Relaxed structures: MgZnSeS

Biaxial strain was applied to MgZnSeS in the (001) plane. Positive strain is tensile. Indices refer to the conventional cell of the ordered crystal (P1). The atoms and the rest of the lattice relaxed, so that the only stress is the imposed one.

MgZnSeS (P1), relaxed in r2SCAN (our DFT code):
8
Lattice="0.1035 -3.8464 0.0063 -6.2325 -0.0327 0.0099 0.156 -1.8404 -7.4166" pbc="T T T"
S -4.855 -2.437 -5.363
Mg -2.477 -3.077 -5.322
Zn -5.443 -4.369 -4.075
Se -1.673 -1.129 -3.871
Se -4.462 -3.732 -1.894
Zn -2.97 -1.732 -1.846
S -1.556 -1.939 -0.022
Mg -0.069 -0.01 -0.015

MgZnSeS (P1), relaxed in LDA (CP2K):
8
Lattice="0.1202 -3.8058 -0.0108 -6.171 -0.0036 0.0169 0.1716 -1.8541 -7.3513" pbc="T T T"
Mg -2.429 -3.008 -5.259
S -4.812 -2.375 -5.305
Zn -5.356 -4.298 -4.073
Se -1.637 -1.09 -3.795
Se -4.373 -3.7 -1.919
Zn -2.924 -1.721 -1.813
Mg -0.069 -0.055 -0.073
S -1.562 -1.971 -0.003

MgZnSeS (P1), -2.4% biaxial strain in the (001) plane, relaxed in r2SCAN (our DFT code):
8
Lattice="0.1011 -3.7534 -0.0516 -6.0829 -0.0321 0.0208 0.1661 -1.9115 -7.6068" pbc="T T T"
S -1.393 -3.836 -7.62
Mg -2.377 -3.081 -5.482
S -4.721 -2.404 -5.531
Zn -5.29 -4.302 -4.229
Se -1.621 -1.203 -3.935
Se -4.395 -3.665 -2.017
Zn -2.886 -1.723 -1.894
Mg -0.049 -0.028 -0.032

MgZnSeS (P1), -2.4% biaxial strain in the (001) plane, relaxed in PBEsol (our DFT code):
8
Lattice="0.1204 -3.7343 -0.07 -6.0572 0.0002 0.0156 0.1693 -1.9402 -7.5896" pbc="T T T"
S -1.392 -3.888 -7.6
Mg -2.36 -3.056 -5.485
S -4.7 -2.353 -5.521
Zn -5.244 -4.252 -4.246
Se -1.609 -1.194 -3.92
Se -4.344 -3.656 -2.043
Zn -2.856 -1.722 -1.894
Mg -0.052 -0.046 -0.043

MgZnSeS (P1), -2.4% biaxial strain in the (001) plane, relaxed in LDA (CP2K):
8
Lattice="0.1215 -3.7162 -0.0781 -6.0266 0.0029 0.0248 0.1808 -1.9476 -7.5517" pbc="T T T"
S -1.376 -3.897 -7.554
S -4.681 -2.345 -5.479
Mg -2.34 -3.036 -5.445
Zn -5.216 -4.24 -4.237
Se -1.594 -1.19 -3.881
Se -4.306 -3.644 -2.054
Zn -2.838 -1.719 -1.867
Mg -0.037 -0.057 -0.074

MgZnSeS (P1), -1.2% biaxial strain in the (001) plane, relaxed in r2SCAN (our DFT code):
8
Lattice="0.1023 -3.7998 -0.0206 -6.1577 -0.0324 0.0154 0.1611 -1.8712 -7.51" pbc="T T T"
Mg -2.428 -3.077 -5.399
S -4.788 -2.419 -5.445
Zn -5.367 -4.333 -4.149
Se -1.647 -1.162 -3.902
Se -4.428 -3.697 -1.953
Zn -2.928 -1.727 -1.87
S -1.557 -1.93 -0.017
Mg -0.059 -0.017 -0.023

MgZnSeS (P1), -1.2% biaxial strain in the (001) plane, relaxed in PBEsol (our DFT code):
8
Lattice="0.1218 -3.7802 -0.0328 -6.1317 0.0002 0.0079 0.1614 -1.8865 -7.4863" pbc="T T T"
Mg -2.415 -3.05 -5.394
S -4.769 -2.366 -5.429
Zn -5.322 -4.279 -4.157
Se -1.636 -1.148 -3.886
Se -4.376 -3.683 -1.973
Zn -2.899 -1.722 -1.871
S -1.556 -1.943 -0.018
Mg -0.061 -0.026 -0.029

MgZnSeS (P1), -1.2% biaxial strain in the (001) plane, relaxed in LDA (CP2K):
8
Lattice="0.123 -3.7618 -0.0429 -6.1007 0.0029 0.0222 0.1788 -1.8971 -7.4527" pbc="T T T"
S -1.375 -3.847 -7.458
Mg -2.376 -3.018 -5.356
S -4.746 -2.363 -5.388
Zn -5.289 -4.272 -4.152
Se -1.62 -1.136 -3.839
Se -4.34 -3.673 -1.983
Zn -2.885 -1.722 -1.84
Mg -0.048 -0.042 -0.068

MgZnSeS (P1), +1.2% biaxial strain in the (001) plane, relaxed in r2SCAN (our DFT code):
8
Lattice="0.1047 -3.8925 0.0304 -6.3073 -0.0331 0.0043 0.1512 -1.8174 -7.327" pbc="T T T"
S -4.922 -2.457 -5.285
Mg -2.525 -3.079 -5.25
Zn -5.518 -4.407 -4.004
Se -1.699 -1.101 -3.842
Se -4.497 -3.769 -1.839
Zn -3.011 -1.739 -1.823
S -1.557 -1.95 -0.027
Mg -0.078 -0.006 -0.008

MgZnSeS (P1), +1.2% biaxial strain in the (001) plane, relaxed in PBEsol (our DFT code):
8
Lattice="0.1248 -3.8723 0.0286 -6.2806 0.0002 -0.0085 0.1452 -1.8118 -7.2856" pbc="T T T"
S -4.909 -2.404 -5.257
Mg -2.52 -3.045 -5.228
Zn -5.475 -4.348 -3.994
Se -1.691 -1.073 -3.822
Se -4.444 -3.745 -1.846
Zn -2.984 -1.728 -1.824
S -1.551 -1.95 -0.031
Mg -0.082 -0.001 -0.006

MgZnSeS (P1), +2.4% biaxial strain in the (001) plane, relaxed in r2SCAN (our DFT code):
8
Lattice="0.1058 -3.9386 0.0517 -6.3821 -0.0335 -0.0012 0.1465 -1.8002 -7.2417" pbc="T T T"
Mg -2.572 -3.086 -5.181
S -4.989 -2.479 -5.212
Zn -5.593 -4.448 -3.939
Se -1.724 -1.078 -3.815
Se -4.534 -3.807 -1.789
Zn -3.05 -1.745 -1.8
S -1.56 -1.963 -0.032
Mg -0.088 -0.004 -0.002

MgZnSeS (P1), +2.4% biaxial strain in the (001) plane, relaxed in PBEsol (our DFT code):
8
Lattice="0.1263 -3.9182 0.0552 -6.3551 0.0002 -0.0176 0.1367 -1.7847 -7.1891" pbc="T T T"
Mg 0.17 -5.698 -7.131
Mg -2.572 -3.047 -5.15
S -4.979 -2.425 -5.178
Zn -5.551 -4.386 -3.92
Se -1.717 -1.044 -3.791
Se -4.479 -3.777 -1.789
Zn -3.025 -1.732 -1.8
S -1.551 -1.958 -0.038

MgZnSeS (P1), +2.4% biaxial strain in the (001) plane, relaxed in LDA (CP2K):
8
Lattice="0.1272 -3.899 0.0482 -6.323 0.003 0.0013 0.1584 -1.7881 -7.1602" pbc="T T T"
Mg -2.538 -3.035 -5.114
S -4.954 -2.419 -5.129
Zn -5.517 -4.373 -3.904
Se -1.697 -1.044 -3.749
Se -4.437 -3.764 -1.791
Zn -3.006 -1.73 -1.776
Mg 0.05 -3.888 0.016
S -1.546 -1.946 -0.031

MgZnSeS (P1), +2.4% biaxial strain in the (001) plane, other dimensions held, relaxed in r2SCAN (our DFT code):
8
Lattice="0.106 -3.9386 0.0064 -6.3821 -0.0335 0.0103 0.1597 -1.885 -7.4164" pbc="T T T"
Mg -2.553 -3.141 -5.322
S -4.981 -2.51 -5.339
Zn -5.587 -4.489 -4.067
Se -1.72 -1.147 -3.899
Se -4.541 -3.844 -1.884
Zn -3.039 -1.775 -1.85
S -1.572 -1.957 -0.035
Mg -0.076 -0.004 -0.009

MgZnSeS (P1), +2.4% biaxial strain in the (001) plane, other dimensions held, relaxed in PBEsol (our DFT code):
8
Lattice="0.1263 -3.9182 0.0002 -6.3551 0.0002 0 0.157 -1.8878 -7.3841" pbc="T T T"
Mg -2.545 -3.116 -5.308
S -4.965 -2.46 -5.315
Zn -5.542 -4.433 -4.063
Se -1.709 -1.13 -3.883
Se -4.486 -3.82 -1.896
Zn -3.012 -1.767 -1.854
Mg 0.048 -3.915 -0.007
S -1.566 -1.955 -0.041

MgZnSeS (P1), +2.4% biaxial strain in the (001) plane, other dimensions held, relaxed in LDA (CP2K):
8
Lattice="0.1273 -3.8991 -0.01 -6.323 0.0031 0.0151 0.1748 -1.8974 -7.3481" pbc="T T T"
Mg -2.519 -3.122 -5.273
S -4.941 -2.453 -5.262
Zn -5.508 -4.419 -4.044
Se -1.687 -1.146 -3.845
Se -4.445 -3.805 -1.897
Zn -2.993 -1.765 -1.835
Mg 0.058 -3.883 -0.046
S -1.56 -1.938 -0.041
